Computed properties of La4CoTe2 (I4/mmm)

The starting structure is a calculated one from the Alexandria database (agm001082516).

How was it computed?
Our DFT code relaxed the cell in r2SCAN, with our DFT code's soft PAW datasets, plane waves to 500 eV, Gaussian smearing of 0.1 eV. That geometry also served for the hybrid HSE06 (our DFT code). A copy was also relaxed with PBEsol (our DFT code) and the machine-learned potential PET-OMat-S.

Computing times, on virtual CPUs of a shared AMD EPYC server
Method | k-points | One run
r2SCAN (our DFT code) | 8×8×8 | 92 s on 1 CPU
r2SCAN (VASP) | 8×8×8 | not given
PBEsol (our DFT code) | 8×8×8 | 54 s on 1 CPU
r2SCAN+rVV10 (our DFT code) | 8×8×8 | 64 s on 1 CPU
HSE06 (our DFT code) | 8×8×8 | 49 s on 16 CPUs
PET-OMat-S | n/a | under 1 s on 1 CPU
PBEsol+DMFT (w2dynamics) | 8×8×8 | not given
One run is the wall time to compute the 7-atom cell from scratch, at fixed geometry with those k-points, plus any analysis of its bands, orbitals and charges, which differs between methods. DMFT's k-points and times are for primitive cells, which can have fewer atoms, and one run covers its bands and all the iterations of its loop.

The properties listed below are for a state with no moment on Co. HSE06 tends to make a metal's bands too wide and its moments too large, so a GGA is often nearer to measurement. The density of states is a broadened average over interpolated bands, and can be 20% or more from the value at the Fermi level itself.

What does the calculation predict?
Property | Method and value
Formation energy (eV/atom) | r2SCAN gives −1.000, PBEsol gives −0.886, PET-OMat-S gives −0.852
Volume per atom (Å³) | r2SCAN gives 30.79, PBEsol gives 29.43, PET-OMat-S gives 31.01
Bulk modulus (GPa) | PBEsol gives 59, PET-OMat-S gives 43
Density of states at E_F (states/eV per atom) | r2SCAN gives 0.73, HSE06 gives 0.57, PBEsol gives 0.79
Shear modulus (GPa) | PBEsol gives 25, PET-OMat-S gives 13
Debye temperature from elasticity (K) | PBEsol gives 203, PET-OMat-S gives 151
Highest phonon at Γ (cm⁻¹) | PBEsol gives 160, PET-OMat-S gives 151

It has no band gap in r2SCAN. It has none in HSE06 either. Dynamical mean-field theory (PBEsol+DMFT in w2dynamics; U = 7.3 eV and J = 0.88 eV on Co d; a static U of 2 eV on Te p; no 4f states) describes the paramagnet at 600 K. Such results depend on U and J, and some true Mott insulators stay metals. The paramagnet is a Fermi liquid. It has a mass enhancement of 1.0 and no large unscreened d moment.

What is known of its stability?
At 0 K, PBEsol finds no imaginary vibration at the zone centre.

Where are the atoms?
data_La4CoTe2
_symmetry_space_group_name_H-M 'I4/mmm'
_symmetry_Int_Tables_number 139
_cell_length_a 4.892
_cell_length_b 4.892
_cell_length_c 18.012
_cell_angle_alpha 90
_cell_angle_beta 90
_cell_angle_gamma 90
loop_
_atom_site_label
_atom_site_fract_x
_atom_site_fract_y
_atom_site_fract_z
Co1 0 0 0
Te1 0 0 0.359
La1 0 0.5 0
La2 0 0 0.1723